Relaxed structures: SnSi4

Biaxial strain was applied to SnSi4 in the (010) plane. Positive strain is tensile. Indices refer to the conventional cell of the ordered crystal (Cm). On the cubic axes of the simpler crystal in which Si and Sn aren't told apart, (010) is of the type {110}. The atoms and the rest of the lattice relaxed, so that the only stress is the imposed one.

SnSi4 (Cm), -1% biaxial strain in the (010) plane, relaxed in PBE (VASP):
{"group": "Cm", "cell": {"a": 13.221, "b": 4.046, "c": 9.756, "beta": 119.38}, "sites": [["Si", "2a", 0.0083, 0, 0.5023], ["Si", "2a", 0.1002, 0.5, 0.1574], ["Si", "2a", 0.1178, 0.5, 0.9288], ["Si", "2a", 0.1871, 0, 0.3005], ["Si", "2a", 0.1993, 0, 0.5502], ["Si", "2a", 0.2868, 0.5, 0.692], ["Si", "2a", 0.3016, 0.5, 0.9433], ["Si", "2a", 0.3994, 0, 0.0744], ["Sn", "2a", 0.0038, 0, 0.7631], ["Sn", "2a", 0.3957, 0, 0.338]]}

SnSi4 (Cm), -0.5% biaxial strain in the (010) plane, relaxed in PBE (VASP):
{"group": "Cm", "cell": {"a": 13.287, "b": 4.035, "c": 9.805, "beta": 119.38}, "sites": [["Si", "2a", 0.0086, 0, 0.5026], ["Si", "2a", 0.1, 0.5, 0.1569], ["Si", "2a", 0.1179, 0.5, 0.9289], ["Si", "2a", 0.1873, 0, 0.3007], ["Si", "2a", 0.199, 0, 0.5499], ["Si", "2a", 0.2871, 0.5, 0.6924], ["Si", "2a", 0.3014, 0.5, 0.9432], ["Si", "2a", 0.3996, 0, 0.0749], ["Sn", "2a", 0.0036, 0, 0.7626], ["Sn", "2a", 0.3956, 0, 0.3379]]}

SnSi4 (Cm), +0.5% biaxial strain in the (010) plane, relaxed in PBE (VASP):
{"group": "Cm", "cell": {"a": 13.421, "b": 4.016, "c": 9.903, "beta": 119.38}, "sites": [["Si", "2a", 0.0091, 0, 0.5032], ["Si", "2a", 0.0997, 0.5, 0.156], ["Si", "2a", 0.118, 0.5, 0.9289], ["Si", "2a", 0.1878, 0, 0.3012], ["Si", "2a", 0.1985, 0, 0.5493], ["Si", "2a", 0.2875, 0.5, 0.6932], ["Si", "2a", 0.301, 0.5, 0.9429], ["Si", "2a", 0.4, 0, 0.076], ["Sn", "2a", 0.0031, 0, 0.7616], ["Sn", "2a", 0.3954, 0, 0.3377]]}

SnSi4 (Cm), +1% biaxial strain in the (010) plane, relaxed in PBE (VASP):
{"group": "Cm", "cell": {"a": 13.488, "b": 4.007, "c": 9.953, "beta": 119.38}, "sites": [["Si", "2a", 0.0998, 0.5, 0.9235], ["Si", "2a", 0.1992, 0, 0.0572], ["Si", "2a", 0.2123, 0, 0.3064], ["Si", "2a", 0.3018, 0.5, 0.451], ["Si", "2a", 0.3121, 0.5, 0.6987], ["Si", "2a", 0.3819, 0, 0.0711], ["Si", "2a", 0.4005, 0, 0.8445], ["Si", "2a", 0.4907, 0.5, 0.4965], ["Sn", "2a", 0.1047, 0.5, 0.6623], ["Sn", "2a", 0.4971, 0.5, 0.2388]]}

SnSi4 (Cm), +1% biaxial strain in the (010) plane, other dimensions held, relaxed in PBE (VASP):
{"group": "Cm", "cell": {"a": 13.488, "b": 4.026, "c": 9.953, "beta": 119.38}, "sites": [["Si", "2a", 0.0092, 0, 0.5033], ["Si", "2a", 0.0996, 0.5, 0.1556], ["Si", "2a", 0.1179, 0.5, 0.9287], ["Si", "2a", 0.1878, 0, 0.3012], ["Si", "2a", 0.1983, 0, 0.5491], ["Si", "2a", 0.2876, 0.5, 0.6934], ["Si", "2a", 0.3009, 0.5, 0.9429], ["Si", "2a", 0.4001, 0, 0.0763], ["Sn", "2a", 0.0031, 0, 0.7614], ["Sn", "2a", 0.3955, 0, 0.338]]}
